Computed properties of CsLiHgF6 (P312)

The starting structure is a calculated one from the Alexandria database (agm005072052).

PBEsol: plane-wave DFT (our DFT code), gave the structure
PET-MAD-S 1.6: machine-learned potential, relaxed for itself

Computing times, on virtual CPUs of a shared Intel Xeon server
Method | k-points | One run
PBEsol (our DFT code) | 7×7×5 | 48 s on 1 CPU
MS-PBEl (VASP) | 7×7×5 | not given
r2SCAN (our DFT code) | 7×7×5 | 62 s on 1 CPU
HSE06 (VASP) | 4×4×3 | not given
PET-MAD-S 1.6 | n/a | under 1 s on 1 CPU
One run is the wall time to compute the 9-atom cell from scratch, at fixed geometry with those k-points, plus any analysis of its bands, orbitals and charges, which differs between methods.

The density of states is a broadened average over interpolated bands, and can be 20% or more from the value at the Fermi level itself.

The crystal is trigonal (P312). Its primitive cell in POSCAR format:
CsLiHgF6
1.0
5.4553 0 0
-2.7276 4.7244 0
0 0 6.4872
Li F Cs Hg
1 6 1 1
Direct
0.3333 0.6667 0.5
0.0059 0.3833 0.6791
0.6167 0.6226 0.6791
0.3774 0.9941 0.6791
0.6167 0.9941 0.3209
0.3774 0.3833 0.3209
0.0059 0.6226 0.3209
0 0 0
0.6667 0.3333 0.5

Formation energy (eV/atom): PBEsol gives −1.793, PET-MAD-S 1.6 gives −1.961
Volume per atom (Å³): PBEsol gives 18.58, PET-MAD-S 1.6 gives 18.61
Bulk modulus (GPa): PET-MAD-S 1.6 gives 26
Density of states at E_F (states/eV per atom): PBEsol gives 1.10
Highest phonon at Γ (cm⁻¹): PBEsol gives 450, PET-MAD-S 1.6 gives 463

It has no band gap in PBEsol, and the states at the Fermi level are mainly F p and Hg d.

At 0 K, PBEsol finds it unstable, with imaginary vibration at the zone centre (down to 116i cm⁻¹).